Relaxed structures: LiAlO2

The amount of Zn in LiAlO2 was varied, by putting it in place of one Li atom in cells of 32 and 16 atoms. In each cell the atoms and the lattice relaxed.

Zn substituting for Li in LiAlO2 (P41212), 12.5% Zn, spin-polarized, relaxed in PBE (Quantum ESPRESSO):
32
Lattice="-5.3051 5.3051 0 -5.2565 -5.2565 0.0073 5.2765 -0.0286 6.3647" pbc="T T T"
O -4.176 -0.829 0.133
O -9.464 -0.806 0.153
O -3.746 1.807 1.443
O -3.796 -3.443 1.461
Al -3.607 -1.651 1.596
Zn -6.914 1.656 1.596
Li -1.666 1.664 1.592
Al -3.6 3.598 1.592
O -7.066 -1.513 1.748
O -1.816 -1.463 1.73
O 0.852 -1.1 3.038
O -4.43 -1.082 3.059
Al -6.21 -0.947 3.203
Al -0.925 -0.92 3.194
Li -4.278 0.983 3.189
Li 0.955 0.987 3.203
O -1.114 0.859 3.307
O -6.344 0.842 3.419
O -1.52 -1.779 4.636
O -1.569 3.479 4.637
Al -1.735 1.703 4.739
Al -1.686 -3.553 4.817
Li 1.658 -1.677 4.771
Li -3.61 -1.64 4.785
O -3.508 1.538 4.92
O 1.795 1.538 4.912
O -0.825 1.057 6.137
O -0.841 -4.174 6.249
Li 4.288 -0.986 6.346
Li -0.965 -1.009 6.367
Al -4.368 0.943 6.362
Al 0.964 0.922 6.353

Zn substituting for Li in LiAlO2 (P41212), 25% Zn, relaxed in PBE (Quantum ESPRESSO):
16
Lattice="5.3256 -0.0601 -0.0062 -0.0601 5.3256 -0.0062 -0.0075 -0.0075 6.4457" pbc="T T T"
O 1.055 4.47 0.137
O 1.428 1.837 1.455
Zn 3.671 1.59 1.605
Al 1.626 3.635 1.605
O 3.424 3.833 1.755
O 0.792 4.207 3.073
Li 0.98 0.971 3.245
Al 4.338 4.301 3.233
O 4.252 0.762 3.45
O 3.741 3.447 4.675
Al 3.58 1.674 4.828
Li 1.632 3.623 4.828
O 1.807 1.513 4.981
O 4.493 1.002 6.206
Al 0.954 0.916 6.424
Li 4.283 4.275 6.411
